Relaxed structures: PbSnBi2

In PbSnBi2, every Bi atom was replaced by As or Sb. Each began in the structure of PbSnBi2, and the atoms and the lattice relaxed within its symmetry.

PbSnBi2 (R3m), unstable to distortion according to a learned potential, relaxed in LDA (Quantum ESPRESSO):
{"group": "R3m", "cell": {"a": 4.291, "c": 23.523}, "sites": [["Bi", "3a", 0, 0, 0.5194], ["Bi", "3a", 0, 0, 0.9406], ["Pb", "3a", 0, 0, 0.1026], ["Sn", "3a", 0, 0, 0.6874]]}

PbSnAs2 (R3m), relaxed in LDA (Quantum ESPRESSO):
{"group": "R3m", "cell": {"a": 3.525, "c": 27.059}, "sites": [["As", "3a", 0, 0, 0.0765], ["As", "3a", 0, 0, 0.4633], ["Pb", "3a", 0, 0, 0.891], ["Sn", "3a", 0, 0, 0.3192]]}

PbSnSb2 (R3m), relaxed in LDA (Quantum ESPRESSO):
{"group": "R3m", "cell": {"a": 4.145, "c": 23.36}, "sites": [["Pb", "3a", 0, 0, 0.1062], ["Sb", "3a", 0, 0, 0.5215], ["Sb", "3a", 0, 0, 0.9383], ["Sn", "3a", 0, 0, 0.6839]]}

PbSnSb2 (R3m), held on the lattice of PbSnBi2, relaxed in LDA (Quantum ESPRESSO):
{"group": "R3m", "cell": {"a": 4.291, "c": 23.521}, "sites": [["Pb", "3a", 0, 0, 0.1081], ["Sb", "3a", 0, 0, 0.5202], ["Sb", "3a", 0, 0, 0.9398], ["Sn", "3a", 0, 0, 0.6819]]}
